VZr2Se6 (P-3m1)

VZr2Se6 was derived from VSn2Se6 (P-3m1; itself made from SnSe2 by substitution) by replacing Sn by Zr.

Method
The geometry is from rev-vdW-DF2 (VASP, 500 eV cutoff) under symmetry constraints. Single-point runs followed with r2SCAN+rVV10 (VASP).

Computing times, on virtual CPUs of a shared server
Method | k-points | One run
rev-vdW-DF2 (VASP) | 9×9×2 | 3.8 min on 16 CPUs
r2SCAN+rVV10 (VASP) | 9×9×2 | 25 min on 6 CPUs
One run is the wall time to compute the 9-atom cell from scratch, at fixed geometry with those k-points, plus any analysis of its bands, orbitals and charges, which differs between methods.

A machine-learned potential finds that this structure, once disturbed, distorts and gains at least 11 meV per atom. The density of states is a broadened average over interpolated bands, and can be 20% or more from the value at the Fermi level itself. The spins were started parallel, and another order may lie lower.

Structure
data_VZr2Se6
_symmetry_space_group_name_H-M 'P-3m1'
_symmetry_Int_Tables_number 164
_cell_length_a 3.661
_cell_length_b 3.661
_cell_length_c 18.023
_cell_angle_alpha 90
_cell_angle_beta 90
_cell_angle_gamma 120
loop_
_atom_site_label
_atom_site_fract_x
_atom_site_fract_y
_atom_site_fract_z
V1 0 0 0.5
Se1 0.6667 0.3333 0.0804
Se2 0.6667 0.3333 0.4207
Se3 0.3333 0.6667 0.2629
Zr1 0 0 0.1716

Properties
Method | Formation energy (eV/atom) | Spin moment per atom (μB) | Volume per atom (Å³) | Density of states at E_F (states/eV per atom)
rev-vdW-DF2 | −1.102 | 0.12 | 23.25 | 0.35
r2SCAN+rVV10 | n/a | 0.12 | n/a | 0.28

It has no band gap in rev-vdW-DF2, and the states at the Fermi level are mainly V d and Se p.